Computed properties of Li5AuO2Te (P4/mmm)

This crystal was modelled from K5AuO2Te (P4/mmm) by replacing K by Li.

How was it computed?
r2SCAN: meta-GGA DFT (VASP), gave the structure
HSE06: hybrid DFT (VASP), at the r2SCAN geometry
PBEsol: plane-wave DFT (VASP), relaxed for itself
PET-OMAD-S: machine-learned potential, relaxed for itself

Computing times, on virtual CPUs of a shared Intel Xeon server
Method | k-points | One run
r2SCAN (VASP) | 6×6×4 | 2.3 min on 1 CPU
PBEsol (VASP) | 6×6×4 | 49 s on 1 CPU
r2SCAN+D3(BJ) (VASP) | 6×6×4 | 3.2 min on 1 CPU
TASK (VASP) | 6×6×4 | 10 min on 1 CPU
HSE06 (VASP) | 4×4×2 | 2.4 min on 6 CPUs
HSEsol (VASP) | 4×4×2 | 2.3 min on 6 CPUs
PET-OMAD-S | n/a | under 1 s on 1 CPU
One run is the wall time to compute the 9-atom cell from scratch, at fixed geometry with those k-points, plus any analysis of its bands, orbitals and charges, which differs between methods.

Spin-orbit coupling is left out of the properties listed below, though the crystal holds Te.

Where are the atoms?
The crystal is tetragonal, P4/mmm (No. 123), with a = 4.043 Å, c = 8.321 Å. Its sites are O 2g (0, 0, 0.258); Li 1a (0, 0, 0), 4i (0, 1/2, 0.234); Te 1c (1/2, 1/2, 0); Au 1b (0, 0, 1/2).

What does the calculation predict?
Property | Method and value
Band gap (eV) | r2SCAN gives 1.54, HSE06 gives 1.92, PBEsol gives 1.19
Formation energy (eV/atom) | r2SCAN gives −1.402, PBEsol gives −1.276
Volume per atom (Å³) | r2SCAN gives 15.11, PBEsol gives 14.96, PET-OMAD-S gives 14.86
Bulk modulus (GPa) | PBEsol gives 47, PET-OMAD-S gives 47
Harmonic-mean electron mass (m_e) | r2SCAN gives 0.502, PBEsol gives 0.457
Shear modulus (GPa) | PBEsol gives 18, PET-OMAD-S gives 17
Debye temperature from elasticity (K) | PBEsol gives 262, PET-OMAD-S gives 255

In r2SCAN the gap is direct; the valence edge is mainly Te p; the conduction edge is mainly O p and Au p. TASK in the program VASP disagrees on the band gap, giving 2.43 eV.

What is known of its stability?
At 0 K, PBEsol finds no imaginary vibration at the zone centre, though PET-OMAD-S finds it unstable, with imaginary vibration in a supercell of 36 atoms (down to 50i cm⁻¹).